Relaxed structures: MgZn3O4

In MgZn3O4, one Mg atom in 4 was replaced by Cu or Y. All runs used one cell of 32 atoms, in which the atoms and the lattice relaxed.

Cu substituting for Mg in MgZn3O4 (P3m1), 1 in 4, spin-polarized, relaxed in r2SCAN (VASP):
{"group": "P3m1", "cell": {"a": 6.503, "c": 10.353}, "sites": [["Cu", "1a", 0, 0, 0.4989], ["Mg", "3d", 0.5011, 0.0023, 0.5023], ["O", "1a", 0, 0, 0.3145], ["O", "1a", 0, 0, 0.809], ["O", "1c", "2/3", "1/3", 0.0587], ["O", "1c", "2/3", "1/3", 0.5586], ["O", "3d", 0.0009, 0.5004, 0.8087], ["O", "3d", 0.1664, 0.3328, 0.0608], ["O", "3d", 0.1697, 0.3395, 0.5569], ["O", "3d", 0.5005, 0.001, 0.3115], ["Zn", "1a", 0, 0, 0.0001], ["Zn", "1c", "2/3", "1/3", 0.2501], ["Zn", "1c", "2/3", "1/3", 0.7498], ["Zn", "3d", 0.0006, 0.5003, 0.0001], ["Zn", "3d", 0.1661, 0.3322, 0.7471], ["Zn", "3d", 0.1681, 0.3361, 0.252]]}

Y substituting for Mg in MgZn3O4 (P3m1), 1 in 4, relaxed in r2SCAN (VASP):
{"group": "P3m1", "cell": {"a": 6.63, "c": 10.347}, "sites": [["Mg", "3d", 0.0002, 0.5001, 0.5024], ["O", "1a", 0, 0, 0.3033], ["O", "1a", 0, 0, 0.792], ["O", "1c", "2/3", "1/3", 0.0602], ["O", "1c", "2/3", "1/3", 0.5543], ["O", "3d", 0.0013, 0.5007, 0.3117], ["O", "3d", 0.1659, 0.3318, 0.0529], ["O", "3d", 0.1783, 0.3567, 0.5627], ["O", "3d", 0.5021, 0.0043, 0.8079], ["Y", "1a", 0, 0, 0.5125], ["Zn", "1a", 0, 0, 0.9957], ["Zn", "1c", "2/3", "1/3", 0.2521], ["Zn", "1c", "2/3", "1/3", 0.7508], ["Zn", "3d", 0.1699, 0.3397, 0.2444], ["Zn", "3d", 0.1716, 0.3432, 0.7612], ["Zn", "3d", 0.5019, 0.0039, 0.0023]]}

Y substituting for Mg in MgZn3O4 (P3m1), 1 in 4, relaxed in PBEsol (VASP):
{"group": "P3m1", "cell": {"a": 6.621, "c": 10.353}, "sites": [["Mg", "3d", 0.5, 0.0001, 0.5027], ["O", "1a", 0, 0, 0.3023], ["O", "1a", 0, 0, 0.7947], ["O", "1c", "2/3", "1/3", 0.0602], ["O", "1c", "2/3", "1/3", 0.5551], ["O", "3d", 0.0013, 0.5007, 0.3113], ["O", "3d", 0.166, 0.3321, 0.053], ["O", "3d", 0.1771, 0.3543, 0.5633], ["O", "3d", 0.502, 0.004, 0.8079], ["Y", "1a", 0, 0, 0.51], ["Zn", "1a", 0, 0, 0.996], ["Zn", "1c", "2/3", "1/3", 0.2518], ["Zn", "1c", "2/3", "1/3", 0.7506], ["Zn", "3d", 0.1701, 0.3402, 0.244], ["Zn", "3d", 0.171, 0.342, 0.7611], ["Zn", "3d", 0.5018, 0.0037, 0.0022]]}
